Computed properties of Pb2HgSTeSe (Cm)

Pb2HgSTeSe was built from Pb2SnSTe2 (P3m1; itself made from PbTe by substitution) by replacing 50% of the Te by Se in an ordered pattern, then replacing Sn by Hg.

We optimised the atoms and lattice with plane-wave PBEsol in our DFT code, keeping the symmetry. We then ran the hybrid HSE06 (VASP) on the result. For comparison we relaxed it with the machine-learned potential MACE-MPA-0.

Computing times, on virtual CPUs of a shared AMD EPYC server
Method | k-points | One run
PBEsol (our DFT code) | 6×4×6 | 2.9 min on 1 CPU
r2SCAN (our DFT code) | 6×4×6 | 98 s on 2 CPUs
HSE06 (VASP) | 4×2×4 | not given
r2SCANh (our DFT code) | 4×2×4 | 2 min on 6 CPUs
MACE-MPA-0 | n/a | under 1 s on 1 CPU
One run is the wall time to compute the 12-atom cell from scratch, at fixed geometry with those k-points, plus any analysis of its bands, orbitals and charges, which differs between methods. Semilocal runs correct the energies, forces and stresses of HSE06 (VASP) and r2SCANh (our DFT code) for a coarse k-mesh, and a single run's time leaves them out.

A machine-learned potential finds that this structure, once disturbed, distorts and gains at least 25 meV per atom. Spin-orbit coupling is left out of the properties listed below, though the crystal holds Hg, Pb and Te. The formation energy's elemental references include the S8 molecule. The HSE06 k-mesh is coarse, which can put its gap about 0.1 eV off.

The crystal is monoclinic (Cm). Its primitive cell in fractional coordinates:
a, b, c = 4.179, 7.705, 11.417 Å; α, β, γ = 112.6°, 100.55°, 90°
S 0.3325 0.0276 0.6651
S 0.8374 0.5618 0.6749
Hg 0.9149 0.1835 0.8299
Hg 0.4196 0.7315 0.8391
Se 0.9893 0.972 0.9786
Se 0.1638 0.5108 0.3275
Te 0.4807 0.4622 0.9614
Te 0.6696 0.0267 0.3392
Pb 0.7573 0.7585 0.5147
Pb 0.2715 0.285 0.543
Pb 0.083 0.734 0.166
Pb 0.5803 0.2463 0.1607

At 0 K, PBEsol finds it unstable, with imaginary vibration at the zone centre (down to 50i cm⁻¹).

Property | PBEsol | HSE06 | MACE-MPA-0
Band gap (eV) | 0.15 | 0.62 | n/a
Formation energy (eV/atom) | −0.310 | n/a | −0.326
Volume per atom (Å³) | 27.72 | n/a | 29.53
Highest TO phonon at Γ (cm⁻¹) | 200 | n/a | 210